Relaxed structures: YTaC2

In YTaC2, one C atom in 14 was replaced by B or N. All runs used one cell of 28 atoms, in which the atoms and the lattice relaxed.

YTaC2 (R-3m), relaxed in PBE (VASP):
{"group": "R-3m", "cell": {"a": 3.302, "c": 16.774}, "sites": [["C", "6c", 0, 0, 0.2609], ["Ta", "3a", 0, 0, 0], ["Y", "3b", 0, 0, 0.5]]}

B substituting for C in YTaC2 (R-3m), 1 in 14, relaxed in PBE (VASP):
{"group": "R3", "cell": {"a": 8.764, "c": 16.796}, "sites": [["B", "3a", 0, 0, 0.2609], ["C", "3a", 0, 0, 0.7392], ["C", "9b", 0.0474, 0.2373, 0.9277], ["C", "9b", 0.0476, 0.2389, 0.4061], ["C", "9b", 0.1422, 0.7135, 0.7388], ["C", "9b", 0.1437, 0.7139, 0.2611], ["Ta", "3a", 0, 0, 0.9997], ["Ta", "9b", 0.0457, 0.2359, 0.6663], ["Ta", "9b", 0.1372, 0.7158, 0.0011], ["Y", "3a", 0, 0, 0.4993], ["Y", "9b", 0.0481, 0.2421, 0.1654], ["Y", "9b", 0.1425, 0.7131, 0.5004]]}

N substituting for C in YTaC2 (R-3m), 1 in 14, relaxed in PBE (VASP):
{"group": "R3", "cell": {"a": 8.728, "c": 16.734}, "sites": [["C", "3a", 0, 0, 0.7391], ["C", "9b", 0.0469, 0.2377, 0.4054], ["C", "9b", 0.0496, 0.2395, 0.9274], ["C", "9b", 0.1415, 0.7119, 0.7392], ["C", "9b", 0.1427, 0.7151, 0.2609], ["N", "3a", 0, 0, 0.2587], ["Ta", "3a", 0, 0, 0.0001], ["Ta", "9b", 0.0444, 0.2363, 0.6666], ["Ta", "9b", 0.1392, 0.7161, 0.0008], ["Y", "3a", 0, 0, 0.499], ["Y", "9b", 0.0467, 0.2358, 0.1676], ["Y", "9b", 0.1438, 0.7153, 0.5]]}
